Crystal record: LaAl2BO6 (R32)

This crystal was modelled from LaGa2BO6 (R32; itself made from LaCrO3 by substitution) by replacing Ga by Al.

Structure relaxed by PBE in the program VASP. Also run on that structure: the hybrid HSE06 (VASP). Relaxed separately: the machine-learned potential MACE-MPA-0.

Computing times, on virtual CPUs of a shared server
Method | k-points | One run
PBE (VASP) | 6×6×6 | 80 s on 1 CPU
HSE06 (VASP) | 3×3×3 | 7 min on 2 CPUs
MACE-MPA-0 | n/a | 1.5 s on 1 CPU
One run is the wall time to compute the 10-atom cell from scratch, at fixed geometry with those k-points, plus any analysis of its bands, orbitals and charges, which differs between methods.

A machine-learned potential finds that this structure, once disturbed, distorts and gains at least 361 meV per atom.

The crystal is trigonal (R32). Its primitive cell in extended XYZ format, in Å:
10
Lattice="2.5168 1.453 4.7049 -2.5168 1.453 4.7049 0 -2.9061 4.7049" pbc="T T T"
B 0 0 0
O 1.111 1.924 7.057
O 1.111 -1.924 7.057
O -2.222 0 7.057
O 1.784 0.184 4.705
O -1.052 1.453 4.705
O -0.733 -1.637 4.705
Al 0 0 3.397
Al 0 0 10.718
La 0 0 7.057

La has 3 O at 2.22 Å; Al has 6 O at 1.81 to 2.22 Å; B has 3 O at 1.47 Å.

Property | Method and value
Band gap (eV) | PBE gives 2.90, HSE06 gives 4.53
Formation energy (eV/atom) | PBE gives −2.584, MACE-MPA-0 gives −2.731
Volume per atom (Å³) | PBE gives 10.32, MACE-MPA-0 gives 10.32
Harmonic-mean electron mass (m_e) | PBE gives 0.445
Harmonic-mean hole mass (m_e) | PBE gives 1.65

In PBE the gap is indirect; the valence edge is mainly O p; the conduction edge is mainly O s and Al s.

At 0 K, MACE-MPA-0 finds it unstable against strain.